Relaxed structures: GeSb2Te4

In a sheet of GeSb2Te4, every Te atom was replaced by S or Se. Each began in the structure of GeSb2Te4, and the atoms and the in-plane lattice relaxed within its symmetry.

A sheet of GeSb2S4, relaxed in PBEsol (GPAW):
7
Lattice="3.799 0 0 -1.8995 3.29 0 0 0 22.8009" pbc="T T F"
S 0 0 6.496
Ge 1.9 1.097 7.661
S 0 2.193 9.675
Sb 0 0 11.192
S 1.9 1.097 13.013
Sb 0 2.193 14.842
S 0 0 16.301
